Relaxed structures: Na2Al2SSe3

In Na2Al2SSe3, one S atom in 6 was replaced by Br or Sb. All runs used one cell of 48 atoms, in which the atoms and the lattice relaxed.

Na2Al2SSe3 (C2), relaxed in vdW-DF3-opt1 (Quantum ESPRESSO):
{"group": "C2", "cell": {"a": 11.105, "b": 6.607, "c": 6.527, "beta": 124.47}, "sites": [["Al", "4c", 0.1219, 0.5177, 0.3776], ["Na", "4c", 0.1125, 0.001, 0.8548], ["S", "2b", 0, 0.6977, 0.5], ["Se", "2a", 0, 0.3252, 0], ["Se", "4c", 0.2499, 0.7671, 0.3048]]}

Br substituting for S in Na2Al2SSe3 (C2), 1 in 6, relaxed in r2SCAN (our DFT code):
48
Lattice="11.6634 0 -0.0904 5.8317 9.7416 -0.0452 4.4828 0 10.8055" pbc="T T T"
Na 9.68 6.658 0.65
Na 4.037 3.295 0.689
Na 16.217 9.685 0.906
Se 13.486 4.841 1.649
Se 8.111 1.645 1.673
Se 7.47 8.306 1.676
Al 6.271 0.132 1.79
Al 11.61 3.39 1.949
Al 5.901 6.518 1.975
S 9.868 4.671 2.634
S 15.7 7.573 2.588
Br 4.037 1.146 2.679
Al 8.126 3.39 3.319
Al 13.835 6.518 3.292
Al 1.802 0.132 3.567
Se 11.625 1.645 3.594
Se 6.251 4.841 3.618
Se 12.267 8.306 3.591
Na 15.183 9.685 4.271
Na 10.057 6.658 4.618
Na 4.036 3.295 4.669
Se 8.04 2.204 5.393
Se 13.793 5.315 5.358
Se 7.978 8.549 5.482
Na 17.68 6.486 5.945
Na 11.825 3.195 6.033
Na 6.257 0.059 6.189
Se 15.584 8.3 6.833
Se 9.819 5.039 7.006
Se 4.031 1.724 7.073
Al 13.963 0.114 7.444
Al 8.118 3.419 7.438
Al 13.951 6.632 7.354
S 12.11 1.269 8.036
S 12.11 7.761 8.036
S 6.278 4.567 8.082
Al 10.257 0.114 8.629
Al 16.101 3.419 8.634
Al 10.268 6.632 8.719
Se 8.525 1.724 9.09
Se 14.401 5.039 9.067
Se 20.299 8.3 9.15
Na 6.299 0.059 9.974
Na 12.395 3.195 10.039
Na 18.203 6.486 10.037
Se 16.241 8.549 10.591
Se 16.179 2.204 10.679
Se 10.427 5.315 10.715

Br substituting for S in Na2Al2SSe3 (C2), 1 in 6, relaxed in PBEsol (our DFT code):
48
Lattice="11.4579 0 -0.2611 5.7289 9.7969 -0.1305 4.245 0 10.7127" pbc="T T T"
Na 9.417 6.678 0.478
Na 4.14 3.34 0.686
Na 15.934 9.724 0.715
Se 13.272 4.811 1.449
Se 7.935 1.646 1.573
Se 7.319 8.362 1.585
Al 6.102 0.116 1.659
Al 11.362 3.403 1.752
Al 5.789 6.541 1.899
S 15.384 7.597 2.352
S 9.655 4.71 2.482
Br 3.926 1.146 2.613
Al 13.521 6.541 3.066
Al 7.947 3.403 3.213
Se 11.374 1.646 3.391
Se 11.991 8.362 3.38
Se 6.038 4.811 3.515
Al 1.749 0.116 3.567
Na 14.833 9.724 3.989
Na 15.169 3.34 4.278
Na 9.893 6.678 4.487
Se 13.339 5.362 5.139
Se 7.939 2.217 5.293
Se 7.786 8.56 5.377
Na 17.276 6.505 5.653
Na 11.391 3.169 5.836
Na 6.104 0.101 6.074
Se 15.201 8.362 6.543
Se 9.53 5.105 6.863
Se 3.853 1.743 6.955
Al 13.575 6.705 7.113
Al 13.616 0.112 7.231
Al 7.878 3.449 7.335
S 11.777 1.28 7.839
S 11.777 7.871 7.839
S 6.048 4.61 7.969
Al 15.676 3.449 8.342
Al 9.938 0.112 8.447
Al 9.979 6.705 8.565
Se 14.024 5.105 8.814
Se 19.811 8.362 8.874
Se 8.243 1.743 8.984
Na 12.163 3.169 9.842
Na 17.736 6.505 9.764
Na 5.992 0.101 9.865
Se 15.768 8.56 10.3
Se 15.615 2.217 10.385
Se 10.216 5.362 10.539

Br substituting for S in Na2Al2SSe3 (C2), 1 in 6, relaxed in vdW-DF3-opt1 (Quantum ESPRESSO):
48
Lattice="11.3928 0 -0.3074 5.6964 9.8211 -0.1537 4.1768 0 10.6821" pbc="T T T"
Na 9.399 6.689 0.455
Na 4.025 3.344 0.639
Na 15.831 9.77 0.638
Se 13.179 4.86 1.377
Se 7.872 1.663 1.51
Se 7.296 8.38 1.541
Al 6.052 0.111 1.627
Al 11.302 3.412 1.713
Al 5.742 6.577 1.869
S 15.285 7.657 2.286
S 9.589 4.718 2.44
Br 3.892 1.189 2.594
Al 13.436 6.577 3.01
Al 7.875 3.412 3.167
Se 11.881 8.38 3.339
Se 11.305 1.663 3.37
Se 5.999 4.86 3.503
Al 1.733 0.111 3.56
Na 14.74 9.77 3.934
Na 9.779 6.689 4.425
Na 3.759 3.344 4.549
Se 13.3 5.362 5.073
Se 7.806 2.204 5.237
Se 7.715 8.566 5.346
Na 17.138 6.525 5.58
Na 11.391 3.206 5.796
Na 6.028 0.068 6.043
Se 15.089 8.378 6.465
Se 9.466 5.092 6.796
Se 3.816 1.738 6.937
Al 13.479 6.705 7.057
Al 13.508 0.111 7.171
Al 7.795 3.449 7.277
S 11.677 1.295 7.781
S 11.677 7.873 7.781
S 5.981 4.631 7.935
Al 15.559 3.449 8.285
Al 9.846 0.111 8.391
Al 9.876 6.705 8.505
Se 13.888 5.092 8.766
Se 19.658 8.378 8.789
Se 8.145 1.738 8.933
Na 17.609 6.525 9.674
Na 5.934 0.068 9.827
Na 11.963 3.206 9.766
Se 15.639 8.566 10.216
Se 15.548 2.204 10.325
Se 10.054 5.362 10.489

Sb substituting for S in Na2Al2SSe3 (C2), 1 in 6, spin-polarized, relaxed in r2SCAN (our DFT code):
48
Lattice="11.4888 0 -0.1875 5.7444 9.8885 -0.0938 4.3219 0 10.7387" pbc="T T T"
Se 11.69 2.177 -0.172
Na 3.506 3.617 0.268
Na 9.676 6.627 0.66
Na 15.872 9.851 0.699
Se 13.055 5.134 1.441
Se 7.419 8.373 1.548
Se 7.807 1.618 1.559
Al 5.965 0.103 1.856
Al 11.501 3.375 1.897
Al 5.796 6.658 1.921
S 9.697 4.556 2.544
S 15.442 7.742 2.45
Sb 3.953 1.599 2.638
Al 7.893 3.375 3.191
Al 13.598 6.658 3.167
Al 1.941 0.103 3.42
Se 11.587 1.618 3.529
Se 11.975 8.373 3.54
Se 6.339 5.134 3.647
Na 15.011 9.851 4.201
Na 9.718 6.627 4.428
Na 4.399 3.617 5.007
Se 13.632 5.39 5.201
Se 7.704 2.177 5.26
Se 7.933 8.739 5.351
Na 11.771 3.243 5.927
Na 17.586 6.691 5.91
Na 11.714 9.845 6.014
Se 15.35 8.349 6.746
Se 9.634 5.045 6.88
Se 3.91 1.735 7.084
Al 13.698 6.673 7.225
Al 13.693 0.1 7.292
Al 7.93 3.419 7.278
S 11.858 1.257 7.913
S 11.858 7.803 7.913
S 6.114 4.582 8.007
Al 10.023 0.1 8.535
Al 15.786 3.419 8.549
Al 10.018 6.673 8.601
Se 8.317 1.735 8.93
Se 14.082 5.045 8.947
Se 19.855 8.349 8.893
Na 17.618 6.691 9.729
Na 12.002 9.845 9.812
Na 11.945 3.243 9.9
Se 15.783 8.739 10.476
Se 10.084 5.39 10.626

Sb substituting for S in Na2Al2SSe3 (C2), 1 in 6, spin-polarized, relaxed in PBEsol (our DFT code):
48
Lattice="11.2593 0 -0.3769 5.6296 9.9495 -0.1884 4.0566 0 10.6206" pbc="T T T"
Se 11.565 2.167 -0.356
Na 3.365 3.671 0.162
Na 9.512 6.611 0.541
Na 15.616 9.925 0.454
Se 12.732 5.189 1.197
Se 7.63 1.602 1.407
Se 7.294 8.422 1.453
Al 5.764 0.121 1.72
Al 11.265 3.363 1.708
Al 5.654 6.721 1.823
S 15.088 7.825 2.184
S 9.459 4.533 2.373
Sb 3.829 1.677 2.561
Al 13.264 6.721 2.922
Al 7.652 3.363 3.037
Se 11.287 1.602 3.338
Se 11.623 8.422 3.292
Al 1.894 0.121 3.402
Se 6.185 5.189 3.548
Na 14.56 9.925 3.914
Na 9.405 6.611 4.205
Se 13.27 5.428 4.942
Na 4.293 3.671 4.96
Se 7.352 2.167 5.102
Se 7.784 8.792 5.221
Na 17.2 6.762 5.618
Na 11.508 3.252 5.72
Na 11.195 9.851 5.741
Se 14.939 8.387 6.438
Se 14.939 1.785 6.605
Se 9.345 5.068 6.673
Al 13.299 6.712 6.967
Al 13.306 0.099 7.06
Al 7.642 3.447 7.096
S 11.487 1.268 7.683
S 11.487 7.868 7.683
S 5.857 4.633 7.871
Al 9.668 0.099 8.306
Al 15.332 3.447 8.27
Al 9.674 6.712 8.399
Se 19.294 8.387 8.551
Se 13.629 5.068 8.692
Se 8.034 1.785 8.76
Na 17.033 6.762 9.371
Na 11.465 3.252 9.645
Na 11.778 9.851 9.624
Se 15.19 8.792 10.145
Se 9.703 5.428 10.424
